Relaxed structures: Cr2Ru

In Cr2Ru, a fraction x of the Cr atoms was replaced by Mo. Every composition used one cell of 6 atoms with 4 of these sites, and the atoms and the lattice relaxed.

Cr2Ru (Fd-3m), relaxed in N12 (VASP):
{"group": "Fd-3m", "origin": 2, "cell": {"a": 6.59}, "sites": [["Cr", "16c", 0, 0, 0], ["Ru", "8b", 0.125, 0.125, 0.625]]}

Cr2Ru (Fd-3m), relaxed in HSE06 (our DFT code):
{"group": "Fd-3m", "origin": 2, "cell": {"a": 6.569}, "sites": [["Cr", "16c", 0, 0, 0], ["Ru", "8b", 0.125, 0.125, 0.625]]}

Cr2Ru (Fd-3m), relaxed in HSE12s (our DFT code):
{"group": "Fd-3m", "origin": 2, "cell": {"a": 6.543}, "sites": [["Cr", "16c", 0, 0, 0], ["Ru", "8b", 0.125, 0.125, 0.625]]}

Cr3MoRu2 (R-3m), relaxed in PBEsol (our DFT code):
{"group": "R-3m", "cell": {"a": 4.722, "c": 11.88}, "sites": [["Cr", "9d", 0, 0.5, 0.5], ["Mo", "3a", 0, 0, 0], ["Ru", "6c", 0, 0, 0.3787]]}

Cr3MoRu2 (R-3m), relaxed in HSE06 (our DFT code):
{"group": "R-3m", "cell": {"a": 4.69, "c": 12.007}, "sites": [["Cr", "9d", 0, 0.5, 0.5], ["Mo", "3a", 0, 0, 0], ["Ru", "6c", 0, 0, 0.3811]]}

Cr3MoRu2 (R-3m), relaxed in HSE12s (our DFT code):
{"group": "R-3m", "cell": {"a": 4.665, "c": 12.04}, "sites": [["Cr", "9d", 0, 0.5, 0.5], ["Mo", "3a", 0, 0, 0], ["Ru", "6c", 0, 0, 0.3823]]}

CrMoRu (Imma), relaxed in PBEsol (our DFT code):
{"group": "Imma", "cell": {"a": 4.786, "b": 4.98, "c": 6.83}, "sites": [["Cr", "4c", 0.25, 0.25, 0.25], ["Mo", "4b", 0, 0, 0.5], ["Ru", "4e", 0, 0.25, 0.8802]]}

CrMoRu (Imma), relaxed in N12 (VASP):
{"group": "Imma", "cell": {"a": 4.78, "b": 5.015, "c": 6.836}, "sites": [["Cr", "4c", 0.25, 0.25, 0.25], ["Mo", "4b", 0, 0, 0.5], ["Ru", "4e", 0, 0.25, 0.8827]]}

CrMoRu (Imma), relaxed in HSE06 (our DFT code):
{"group": "Imma", "cell": {"a": 4.756, "b": 5.033, "c": 6.794}, "sites": [["Cr", "4c", 0.25, 0.25, 0.25], ["Mo", "4b", 0, 0, 0.5], ["Ru", "4e", 0, 0.25, 0.8834]]}

CrMoRu (Imma), relaxed in HSE12s (our DFT code):
{"group": "Imma", "cell": {"a": 4.733, "b": 5.038, "c": 6.772}, "sites": [["Cr", "4c", 0.25, 0.25, 0.25], ["Mo", "4b", 0, 0, 0.5], ["Ru", "4e", 0, 0.25, 0.8841]]}

CrMo3Ru2 (R-3m), relaxed in PBEsol (our DFT code):
{"group": "R-3m", "cell": {"a": 5.015, "c": 11.881}, "sites": [["Cr", "3b", 0, 0, 0.5], ["Mo", "9e", 0, 0.5, 0], ["Ru", "6c", 0, 0, 0.126]]}

CrMo3Ru2 (R-3m), relaxed in HSE06 (our DFT code):
{"group": "R-3m", "cell": {"a": 5.023, "c": 11.828}, "sites": [["Cr", "3b", 0, 0, 0.5], ["Mo", "9e", 0, 0.5, 0], ["Ru", "6c", 0, 0, 0.1263]]}

CrMo3Ru2 (R-3m), relaxed in HSE12s (our DFT code):
{"group": "R-3m", "cell": {"a": 5.016, "c": 11.784}, "sites": [["Cr", "3b", 0, 0, 0.5], ["Mo", "9e", 0, 0.5, 0], ["Ru", "6c", 0, 0, 0.1261]]}

Mo2Ru (Fd-3m), relaxed in r2SCAN (our DFT code):
{"group": "Fd-3m", "origin": 2, "cell": {"a": 7.184}, "sites": [["Mo", "16c", 0, 0, 0], ["Ru", "8b", 0.125, 0.125, 0.625]]}

Mo2Ru (Fd-3m), relaxed in PBEsol (our DFT code):
{"group": "Fd-3m", "origin": 2, "cell": {"a": 7.144}, "sites": [["Mo", "16c", 0, 0, 0], ["Ru", "8b", 0.125, 0.125, 0.625]]}

Mo2Ru (Fd-3m), relaxed in N12 (VASP):
{"group": "Fd-3m", "origin": 2, "cell": {"a": 7.17}, "sites": [["Mo", "16c", 0, 0, 0], ["Ru", "8b", 0.125, 0.125, 0.625]]}

Mo2Ru (Fd-3m), relaxed in HSE06 (our DFT code):
{"group": "Fd-3m", "origin": 2, "cell": {"a": 7.138}, "sites": [["Mo", "16c", 0, 0, 0], ["Ru", "8b", 0.125, 0.125, 0.625]]}

Mo2Ru (Fd-3m), relaxed in HSE12s (our DFT code):
{"group": "Fd-3m", "origin": 2, "cell": {"a": 7.118}, "sites": [["Mo", "16c", 0, 0, 0], ["Ru", "8b", 0.125, 0.125, 0.625]]}
